Relaxed structures: C

A uniaxial stress strained a sheet of pure C in its plane, at right angles to a shortest lattice vector. Positive strain is tensile. The atoms and the rest of the lattice relaxed, so that the only stress is the imposed one.

A sheet of C, +0.75% uniaxial strain in its plane, at right angles to a shortest lattice vector, relaxed in PBEsol (Quantum ESPRESSO):
2
Lattice="0 2.4553 0 -2.1451 -1.2277 0 0 0 13" pbc="T T F"
C -1.429 0 6.5
C -0.001 0 6.5

A sheet of C, +1.5% uniaxial strain in its plane, at right angles to a shortest lattice vector, relaxed in PBEsol (Quantum ESPRESSO):
2
Lattice="0 2.4523 0 -2.1611 -1.2261 0 0 0 13" pbc="T T F"
C -1.439 0 6.5
C -0.002 0 6.5

A sheet of C, +2.25% uniaxial strain in its plane, at right angles to a shortest lattice vector, relaxed in PBEsol (Quantum ESPRESSO):
2
Lattice="0 2.4494 0 -2.1771 -1.2247 0 0 0 13" pbc="T T F"
C -1.449 0 6.5
C -0.003 0 6.5

A sheet of C, +2.25% uniaxial strain in its plane, at right angles to a shortest lattice vector, other dimensions held, relaxed in PBEsol (Quantum ESPRESSO):
2
Lattice="0 2.4585 0 -2.1771 -1.2293 0 0 0 13" pbc="T T F"
C -1.449 0 6.5
C -0.002 0 6.5
